MgSnSeTe (P63mc)

This crystal was built from CdSnSeTe (P63mc; itself made from InSe by substitution) by replacing Cd by Mg.

r2SCAN+rVV10: meta-GGA DFT (VASP), gave the structure
HSE06: hybrid DFT (VASP), at the r2SCAN+rVV10 geometry
rev-vdW-DF2: plane-wave DFT (VASP), relaxed for itself

Computing times, on virtual CPUs of a shared Intel Xeon server
Method | k-points | One run
r2SCAN+rVV10 (VASP) | 7×7×2 | not given
rev-vdW-DF2 (VASP) | 7×7×2 | not given
GLLB-SC (GPAW) | 7×7×2 | 59 s on 2 CPUs
HLE17 (VASP) | 7×7×2 | not given
LC-ωPBE (VASP) | 4×4×1 | not given
HSE06 (VASP) | 4×4×1 | not given
One run is the wall time to compute the 8-atom cell from scratch, at fixed geometry with those k-points, plus any analysis of its bands, orbitals and charges, which differs between methods. Semilocal runs correct the energies, forces and stresses of HSE06 (VASP) for a coarse k-mesh, and a single run's time leaves them out.

An atom moved by 0.8 Å as the cell relaxed, so its bonds may not be those that it was built with. Spin-orbit coupling is left out of the properties listed below, though the crystal holds Te. The HSE06 k-mesh is coarse, which can put its gap about 0.05 eV off.

Property | Method and value
Band gap (eV) | r2SCAN+rVV10 gives 0.93, HSE06 gives 1.22, rev-vdW-DF2 gives 0.75
Formation energy (eV/atom) | r2SCAN+rVV10 gives −0.719, rev-vdW-DF2 gives −0.650
Volume per atom (Å³) | r2SCAN+rVV10 gives 31.21, rev-vdW-DF2 gives 31.44
Harmonic-mean electron mass (m_e) | HSE06 gives 0.331, rev-vdW-DF2 gives 0.328

In r2SCAN+rVV10 the gap is indirect; the valence edge is mainly Te p, Se p and Sn s; the conduction edge is mainly Sn p and Te p. LC-ωPBE typically makes a semiconductor's gap 4.5 eV too wide. The hybrid LC-ωPBE in the program VASP disagrees on the band gap, giving 5.00 eV. HLE17 in the program VASP disagrees on the harmonic-mean electron mass, giving 0.428 m_e.

The crystal is hexagonal (P63mc). Its primitive cell in extended XYZ format, in Å:
8
Lattice="4.2197 0 0 -2.1099 3.6544 0 0 0 16.1899" pbc="T T T"
Se 0 2.436 10.517
Se 2.11 1.218 2.422
Mg 2.11 1.218 9.8
Mg 0 2.436 1.706
Sn 0 2.436 5.19
Sn 2.11 1.218 13.285
Te 2.11 1.218 6.872
Te 0 2.436 14.967